Hexagonal RbKSr6 from first principles

This crystal was modelled from KBa3 (P63/mmc) by replacing 50% of the K by Rb in an ordered pattern, then replacing Ba by Sr.

r2SCAN: meta-GGA DFT (our DFT code), gave the structure
PBEsol: plane-wave DFT (our DFT code), relaxed for itself
PET-OMat-S: machine-learned potential, relaxed for itself

Computing times, on virtual CPUs of a shared Intel Xeon (Granite Rapids) server
Method | k-points | One run
r2SCAN (our DFT code) | 5×5×5 | 66 s on 1 CPU
r2SCAN (VASP) | 5×5×5 | not given
PBEsol (our DFT code) | 5×5×5 | 23 s on 1 CPU
r2SCAN+D4 (VASP) | 5×5×5 | not given
PET-OMat-S | n/a | under 1 s on 1 CPU
One run is the wall time to compute the 8-atom cell from scratch, at fixed geometry with those k-points, plus any analysis of its bands, orbitals and charges, which differs between methods.

The density of states is a broadened average over interpolated bands, and can be 20% or more from the value at the Fermi level itself.

The crystal is hexagonal (P-6m2). Its primitive cell in POSCAR format:
RbKSr6
1.0
8.8872 0 0
-4.4436 7.6965 0
0 0 7.2429
Rb K Sr
1 1 6
Direct
0.3333 0.6667 0.75
0.6667 0.3333 0.25
0.6768 0.8384 0.25
0.8374 0.6749 0.75
0.8374 0.1626 0.75
0.3251 0.1626 0.75
0.1616 0.8384 0.25
0.1616 0.3232 0.25

At 0 K, PET-OMat-S finds no imaginary vibration in a supercell of 64 atoms. In r2SCAN it is unstable against its elements.

Property | r2SCAN | PBEsol | PET-OMat-S
Formation energy (eV/atom) | 0.123 | 0.115 | 0.111
Volume per atom (Å³) | 61.93 | 56.96 | 59.59
Bulk modulus (GPa) | n/a | n/a | 8
Density of states within 0.4 eV of E_F (states/eV per atom) | 1.13 | 1.16 | n/a

It has no band gap in r2SCAN, and the states at the Fermi level are mainly Sr d and Sr p. Local-orbital LDA in the program SIESTA disagrees on the volume per atom, giving 49.01 Å³.